Relaxed structures: N

Hydrostatic pressure was applied to N. The atoms and the lattice relaxed at each pressure.

N (Pa-3), relaxed in LDA (SIESTA):
{"group": "Pa-3", "cell": {"a": 4.938}, "sites": [["N", "8c", 0.0658, 0.0658, 0.0658]]}

N (Pa-3), at 0.5 GPa, relaxed in HSE06+D3 (VASP) (doubtful: the pseudopotential, basis or grid may have caused an error):
{"group": "Pa-3", "cell": {"a": 5.392}, "sites": [["N", "8c", 0.059, 0.059, 0.059]]}

N (Pa-3), at 0.5 GPa, relaxed in rev-vdW-DF2 (VASP) (doubtful: the pseudopotential, basis or grid may have caused an error):
{"group": "Pa-3", "cell": {"a": 5.336}, "sites": [["N", "8c", 0.0601, 0.0601, 0.0601]]}

N (Pa-3), at 0.5 GPa, relaxed in r2SCAN+D3(BJ) (VASP) (doubtful: the pseudopotential, basis or grid may have caused an error):
{"group": "Pa-3", "cell": {"a": 5.25}, "sites": [["N", "8c", 0.0608, 0.0608, 0.0608]]}

N (Pa-3), at 0.5 GPa, relaxed in LDA (SIESTA):
{"group": "Pa-3", "cell": {"a": 4.894}, "sites": [["N", "8c", 0.0663, 0.0663, 0.0663]]}

N (Pa-3), at 1 GPa, relaxed in HSE06+D3 (VASP) (doubtful: the pseudopotential, basis or grid may have caused an error):
{"group": "Pa-3", "cell": {"a": 5.285}, "sites": [["N", "8c", 0.0602, 0.0602, 0.0602]]}

N (Pa-3), at 1 GPa, relaxed in rev-vdW-DF2 (VASP) (doubtful: the pseudopotential, basis or grid may have caused an error):
{"group": "Pa-3", "cell": {"a": 5.223}, "sites": [["N", "8c", 0.0613, 0.0613, 0.0613]]}

N (Pa-3), at 1 GPa, relaxed in r2SCAN+D3(BJ) (VASP) (doubtful: the pseudopotential, basis or grid may have caused an error):
{"group": "Pa-3", "cell": {"a": 5.157}, "sites": [["N", "8c", 0.0619, 0.0619, 0.0619]]}

N (Pa-3), at 1 GPa, relaxed in LDA (SIESTA):
{"group": "Pa-3", "cell": {"a": 4.856}, "sites": [["N", "8c", 0.0668, 0.0668, 0.0668]]}

N (Pa-3), at 1.5 GPa, relaxed in rev-vdW-DF2 (VASP) (doubtful: the pseudopotential, basis or grid may have caused an error):
{"group": "Pa-3", "cell": {"a": 5.142}, "sites": [["N", "8c", 0.0623, 0.0623, 0.0623]]}

N (Pa-3), at 1.5 GPa, relaxed in r2SCAN+D3(BJ) (VASP) (doubtful: the pseudopotential, basis or grid may have caused an error):
{"group": "Pa-3", "cell": {"a": 5.094}, "sites": [["N", "8c", 0.0627, 0.0627, 0.0627]]}

N (Pa-3), at 1.5 GPa, relaxed in LDA (SIESTA):
{"group": "Pa-3", "cell": {"a": 4.823}, "sites": [["N", "8c", 0.0673, 0.0673, 0.0673]]}

N (Pa-3), at 2 GPa, relaxed in LDA (SIESTA):
{"group": "Pa-3", "cell": {"a": 4.792}, "sites": [["N", "8c", 0.0677, 0.0677, 0.0677]]}
